Computed properties of W3VCN (Imm2)

W3VCN was derived from Ti3VCN (Imm2; itself made from Ti2N by substitution) by replacing Ti by W.

The geometry is from r2SCAN (our DFT code, 500 eV cutoff) under symmetry constraints. Values from the hybrid HSE06 (our DFT code), PBEsol (our DFT code) and the machine-learned potential MACE-MPA-0 follow a separate relaxation.

Computing times, on virtual CPUs of a shared AMD EPYC server
Method | k-points | One run
r2SCAN (our DFT code) | 12×12×12 | 2.5 min on 1 CPU
PBEsol (our DFT code) | 12×12×12 | 88 s on 1 CPU
r2SCAN (our DFT code, second run) | 12×12×12 | 91 s on 1 CPU
MS-PBEl (VASP) | 12×12×12 | not given
HSE06 (our DFT code) | 10×10×10 | 71 s on 8 CPUs
MACE-MPA-0 | n/a | under 1 s on 1 CPU
PBEsol+DMFT (w2dynamics) | 8×8×8 | not given
One run is the wall time to compute the 6-atom cell from scratch, at fixed geometry with those k-points, plus any analysis of its bands, orbitals and charges, which differs between methods. DMFT's k-points and times are for primitive cells, which can have fewer atoms, and one run covers its bands and all the iterations of its loop.

The formation energy's elemental references include diamond-cubic C. HSE06 tends to make a metal's bands too wide and its moments too large, so a GGA is often nearer to measurement. The density of states is a broadened average over interpolated bands, and can be 20% or more from the value at the Fermi level itself.

The crystal is orthorhombic (Imm2). Its primitive cell in POSCAR format:
W3VCN
1.0
-2.1252 2.1081 3.9344
2.1252 -2.1081 3.9344
2.1252 2.1081 -3.9344
C N W V
1 1 3 1
Direct
0.2483 0.7483 0.5
0.9984 0.9984 0
0.5128 0.0128 0.5
0.2669 0.2669 0
0.9834 0.4834 0.5
0.7401 0.7401 0

Formation energy (eV/atom): r2SCAN gives −0.261, HSE06 gives −0.233, PBEsol gives −0.316, MACE-MPA-0 gives −0.147
Volume per atom (Å³): r2SCAN gives 11.75, HSE06 gives 11.59, PBEsol gives 11.61, MACE-MPA-0 gives 12.08
Bulk modulus (GPa): PBEsol gives 325, MACE-MPA-0 gives 290
Density of states at E_F (states/eV per atom): r2SCAN gives 0.38, HSE06 gives 0.26, PBEsol gives 0.41
Shear modulus (GPa): PBEsol gives 184, MACE-MPA-0 gives 92
Debye temperature from elasticity (K): PBEsol gives 513, MACE-MPA-0 gives 370

It has no band gap in r2SCAN, and the states at the Fermi level are mainly W d and V d. It has none in HSE06 either. Dynamical mean-field theory (PBEsol+DMFT in w2dynamics; U = 5.8 eV and J = 0.64 eV on V d; a static U of 6 eV on N p) describes the paramagnet at 600 K. Such results depend on U and J, and some true Mott insulators stay metals. The paramagnet is a Fermi liquid. It has a mass enhancement of 1.1 and no large unscreened d moment.

At 0 K, r2SCAN finds no imaginary vibration at the zone centre.